Relaxed structures: BeHg3S4

One point defect at a time was put into BeHg3S4: S vacancy (site 4 of 4); Hg vacancy (site 2 of 3); H interstitial. The perfect cell has 32 atoms. Its lattice was held, and the atoms relaxed.

BeHg3S4 (Cm), relaxed in r2SCAN:
{"group": "Cm", "cell": {"a": 13.33, "b": 3.937, "c": 6.956, "beta": 98.52}, "sites": [["Be", "2a", 0.2505, 0.5, 0.2426], ["Hg", "2a", 0.0036, 0, 0.0201], ["Hg", "2a", 0.2505, 0, 0.7436], ["Hg", "2a", 0.4861, 0, 0.483], ["S", "2a", 0.0578, 0, 0.6871], ["S", "2a", 0.0928, 0.5, 0.2025], ["S", "2a", 0.297, 0, 0.3936], ["S", "2a", 0.3116, 0.5, 0.9774]]}

BeHg3S4 (Cm), relaxed in PBEsol:
{"group": "Cm", "cell": {"a": 13.211, "b": 3.912, "c": 6.889, "beta": 98.64}, "sites": [["Be", "2a", 0.2512, 0.5, 0.2445], ["Hg", "2a", 0.0037, 0, 0.0196], ["Hg", "2a", 0.2503, 0, 0.7448], ["Hg", "2a", 0.4864, 0, 0.4823], ["S", "2a", 0.0576, 0, 0.6863], ["S", "2a", 0.0924, 0.5, 0.2018], ["S", "2a", 0.2966, 0, 0.3939], ["S", "2a", 0.3116, 0.5, 0.9768]]}

BeHg3S4 (started in Cm), relaxed in r2SCAN+D3(BJ)-ATM:
32
Lattice="-6.645 -5.8707 -0.0891 -5.5343 1.9569 -6.9296 7.7557 -1.9569 -6.7514" pbc="T T T"
Hg -1.394 -3.913 -11.966
S 1.104 -0.001 -11.555
Hg -4.812 -3.914 -10.228
Hg 1.833 -1.958 -10.139
S -2.399 -3.914 -9.584
S -2.399 0 -9.584
S 4.246 -1.957 -9.495
Be -8.596 -3.914 -8.637
Be -1.951 -5.871 -8.548
Be -1.951 -1.957 -8.548
S -6.547 -3.914 -8.333
S 0.098 -5.871 -8.244
S 0.098 -1.957 -8.244
Hg -5.553 -1.956 -7.07
Hg 1.092 -3.913 -6.981
Hg 1.092 0 -6.981
S -9.7 -3.914 -6.83
S -3.055 -5.871 -6.741
S 3.59 -3.914 -6.652
S -3.055 -1.957 -6.741
Hg -2.505 -3.913 -5.126
Hg -2.505 0 -5.126
Hg 4.14 -1.956 -5.037
S -6.652 -1.957 -4.803
S -0.007 -3.914 -4.714
S -0.007 -0.001 -4.714
Hg -5.923 -3.914 -3.387
Hg 0.722 -1.958 -3.298
S -3.51 -3.914 -2.743
Be -3.062 -1.957 -1.708
S -1.013 -1.957 -1.404
Hg -0.019 0 -0.141

A neutral S vacancy (site 4 of 4) in BeHg3S4 (Cm), 32-atom cell, relaxed in r2SCAN:
31
Lattice="-6.6644 -5.9058 -0.0849 -5.5458 1.9686 -6.9504 7.7831 -1.9686 -6.7806" pbc="T T T"
Hg -1.358 -3.972 -12.018
S 1.219 0.035 -11.799
Hg -5.111 -3.873 -10.337
Hg 1.831 -1.956 -10.244
S -2.482 -3.797 -9.66
S -2.261 -0.038 -9.684
S 4.23 -1.56 -9.572
Be -2.568 -5.65 -8.736
Be -8.504 -3.988 -8.671
Be -1.891 -1.941 -8.571
S -6.447 -3.998 -8.236
S 0.19 -2.123 -8.22
Hg 0.98 -7.385 -7.293
Hg 0.95 -4.497 -7.326
Hg -5.471 -1.954 -6.964
S -9.705 -3.911 -6.94
Hg 1.032 -0.184 -6.825
S -3.068 -5.8 -6.742
S 3.639 -4.03 -6.736
S -2.959 -1.861 -6.706
Hg 4.259 -2.047 -5.247
Hg -2.474 -3.788 -5.084
Hg -2.525 0.249 -5.105
S 0.112 -3.91 -4.951
S -6.617 -2.112 -4.657
S 0.004 0.061 -4.529
Hg 0.838 -2.035 -3.323
Hg -6.294 -3.979 -2.886
S -3.449 -4.074 -2.748
Be -2.835 -2.538 -1.465
S -0.884 -1.934 -1.346

A neutral S vacancy (site 4 of 4) in BeHg3S4 (Cm), 32-atom cell, relaxed in PBEsol:
31
Lattice="-6.6052 -5.868 -0.078 -5.4903 1.956 -6.8766 7.7201 -1.956 -6.7205" pbc="T T T"
Hg -1.266 -3.953 -11.986
S 1.211 0.05 -11.656
Hg -4.882 -3.87 -10.199
Hg 1.758 -1.912 -10.174
S -2.375 -3.948 -9.555
S -2.283 -0.045 -9.532
S 4.229 -1.864 -9.447
Be -2.466 -5.834 -8.609
Be -8.441 -3.879 -8.559
Be -1.874 -1.994 -8.474
S -6.388 -3.924 -8.189
S 0.196 -2.12 -8.125
Hg 0.997 -7.31 -7.219
Hg 0.992 -4.45 -7.201
Hg -5.509 -1.859 -6.948
S -9.62 -3.92 -6.825
Hg 1.009 -0.115 -6.814
S -2.981 -1.923 -6.663
S -3.038 -5.858 -6.649
S 3.597 -3.941 -6.625
Hg -2.436 0.099 -5.109
Hg -2.491 -3.843 -5.045
Hg 4.171 -2.056 -5.039
S 0.075 -3.916 -4.861
S -6.536 -2.1 -4.621
S 0.037 0.111 -4.5
Hg 0.771 -2.01 -3.332
Hg -6.116 -3.91 -2.843
S -3.419 -3.901 -2.696
Be -2.947 -2.016 -1.631
S -0.89 -1.807 -1.339

A neutral Hg vacancy (site 2 of 3) in BeHg3S4 (Cm), 32-atom cell, relaxed in r2SCAN:
31
Lattice="-6.6644 -5.9058 -0.0849 -5.5458 1.9686 -6.9504 7.7831 -1.9686 -6.7806" pbc="T T T"
Hg -1.356 -4.059 -12.128
S 1.254 0.002 -11.909
Hg -4.837 -4.048 -10.428
Hg 1.772 -1.854 -10.324
S -2.384 -3.958 -9.671
S 4.233 -1.949 -9.576
S -2.39 -0.013 -9.648
Be -1.927 -5.897 -8.596
Be -8.563 -3.946 -8.62
Be -1.951 -1.989 -8.605
S -6.471 -3.925 -8.389
S 0.145 -1.99 -8.289
S 0.087 -6.115 -8.072
Hg -5.621 -1.858 -7.109
Hg 1.028 -4.051 -7.015
Hg 1.095 -0.008 -6.976
S -9.777 -3.946 -6.926
S -3.063 -1.962 -6.783
S -3.051 -5.905 -6.749
S 3.573 -3.932 -6.676
Hg -2.518 -3.911 -5.153
Hg -2.526 0.142 -5.205
Hg 4.277 -2.003 -5.05
S -6.627 -2.051 -4.758
S 0.017 -3.852 -4.666
S 0.01 -0.004 -4.691
Hg -6.04 -4.002 -3.151
Hg 0.625 -1.904 -3.062
S -3.516 -3.92 -2.755
Be -3.059 -1.955 -1.705
S -1.035 -1.757 -1.204

A neutral Hg vacancy (site 2 of 3) in BeHg3S4 (Cm), 32-atom cell, relaxed in PBEsol:
31
Lattice="-6.6052 -5.868 -0.078 -5.4903 1.956 -6.8766 7.7201 -1.956 -6.7205" pbc="T T T"
Hg -1.33 -4.026 -12.006
S 1.262 0.001 -11.831
Hg -4.794 -4.038 -10.323
Hg 1.76 -1.832 -10.232
S -2.353 -3.937 -9.572
S 4.206 -1.936 -9.486
S -2.359 -0.009 -9.548
Be -1.901 -5.867 -8.516
Be -8.489 -3.914 -8.54
Be -1.931 -1.976 -8.528
S -6.398 -3.897 -8.301
S 0.16 -1.978 -8.21
S 0.103 -6.107 -7.963
Hg 1.023 -4.025 -6.953
Hg -5.569 -1.844 -7.041
Hg 1.085 -0.007 -6.907
S -9.694 -3.92 -6.841
S -3.019 -5.871 -6.673
S -3.03 -1.949 -6.704
S 3.548 -3.908 -6.605
Hg -2.484 0.127 -5.16
Hg -2.483 -3.893 -5.102
Hg 4.241 -1.987 -5.003
S -6.563 -2.034 -4.703
S 0.025 -3.833 -4.616
S 0.018 0 -4.634
Hg -5.995 -3.962 -3.111
Hg 0.607 -1.901 -3.033
S -3.481 -3.893 -2.72
Be -3.03 -1.935 -1.691
S -1.015 -1.713 -1.163

A neutral H interstitial in BeHg3S4 (Cm), 32-atom cell, relaxed in r2SCAN:
33
Lattice="-6.6644 -5.9058 -0.0849 -5.5458 1.9686 -6.9504 7.7831 -1.9686 -6.7806" pbc="T T T"
Hg -1.208 -3.943 -12.028
S 1.164 0.048 -11.631
Hg -4.688 -3.923 -10.329
Hg 1.704 -1.769 -9.967
S -2.317 -3.88 -9.582
S -2.403 -0.142 -9.587
S 4.246 -1.662 -9.536
Be -8.607 -4.188 -8.708
Be -1.924 -5.748 -8.535
S -6.551 -3.94 -8.467
Be -1.964 -2.009 -8.527
Be 4.818 -3.106 -8.199
S 0.067 -1.88 -8.088
S 0.107 -5.845 -8.035
Hg -5.747 -1.963 -7.151
Hg -5.409 1.892 -7.084
Hg -5.516 -5.698 -7.022
S -9.617 -3.948 -6.857
Hg 1.168 -3.807 -6.89
S -3.051 -5.922 -6.75
S -3.174 -1.978 -6.781
S 3.662 -3.866 -6.715
Hg -2.389 -3.918 -5.318
Hg -2.571 -0.089 -5.177
Hg 4.2 -1.951 -4.987
S -6.484 -1.795 -4.747
S -0.06 0.063 -4.728
S 0.009 -3.873 -4.636
Hg 0.772 -1.832 -3.356
Hg -6.379 -3.832 -3.347
S -3.717 -4.535 -3.037
H -3.17 -3.572 -2.268
S -1.097 -1.879 -1.487

A neutral H interstitial in BeHg3S4 (Cm), 32-atom cell, relaxed in PBEsol:
33
Lattice="-6.6052 -5.868 -0.078 -5.4903 1.956 -6.8766 7.7201 -1.956 -6.7205" pbc="T T T"
Hg -1.232 -3.919 -11.911
S 1.15 0.052 -11.513
Hg -4.694 -3.9 -10.182
Hg 1.731 -1.775 -9.91
S -2.311 -3.848 -9.505
S 4.228 -1.654 -9.458
S -2.38 -0.125 -9.5
Be -8.53 -4.153 -8.606
Be -1.905 -5.705 -8.478
Be -1.947 -1.984 -8.465
S -6.488 -3.91 -8.331
Be 4.775 -3.091 -8.107
S 0.118 -5.806 -7.99
S 0.082 -1.877 -8.048
Hg -5.47 -5.721 -6.956
Hg -5.642 -1.962 -7.022
S -9.562 -3.91 -6.782
Hg 1.134 -3.792 -6.836
S -3.014 -5.888 -6.695
S -3.113 -1.945 -6.7
S 3.613 -3.847 -6.63
Hg -2.362 -3.902 -5.283
Hg -2.504 -0.039 -5.134
Hg 4.154 -1.938 -4.954
S -6.478 -1.802 -4.683
S -0.03 0.063 -4.668
S 0.015 -3.854 -4.594
Hg -6.201 -3.818 -3.295
Hg 0.729 -1.84 -3.29
S -3.637 -4.475 -3.001
H -3.059 -3.503 -2.229
S -1.096 -1.913 -1.449
Hg 0.082 -0.062 -0.143

A neutral H interstitial in BeHg3S4 (Cm), 32-atom cell, relaxed in r2SCAN+D3(BJ)-ATM:
33
Lattice="-6.645 -5.8707 -0.0891 -5.5343 1.9569 -6.9296 7.7557 -1.9569 -6.7514" pbc="T T T"
Hg -1.187 -3.928 -11.982
S 1.165 0.041 -11.611
Hg -4.653 -3.903 -10.323
Hg 1.655 -1.74 -9.907
S -2.392 -0.147 -9.555
S -2.303 -3.859 -9.549
S 4.205 -1.649 -9.499
Be -8.58 -4.167 -8.682
Be -1.926 -5.715 -8.503
S -6.53 -3.92 -8.47
Be -1.965 -2.001 -8.49
Be 4.788 -3.091 -8.173
S 0.094 -5.828 -7.988
S 0.052 -1.867 -8.026
Hg -5.752 -1.943 -7.156
Hg -5.377 1.837 -7.089
Hg -5.503 -5.636 -6.987
Hg 1.166 -3.799 -6.855
S -9.579 -3.931 -6.835
S -3.184 -1.972 -6.761
S -3.05 -5.886 -6.723
S 3.649 -3.861 -6.69
Hg -2.403 -3.888 -5.274
Hg -2.594 -0.11 -5.141
Hg 4.195 -1.943 -4.973
S -6.439 -1.771 -4.74
S -0.082 0.086 -4.708
S -0.003 -3.846 -4.614
Hg 0.801 -1.799 -3.381
Hg -6.366 -3.784 -3.317
S -3.718 -4.5 -3.017
H -3.165 -3.541 -2.248
S -1.106 -1.874 -1.527
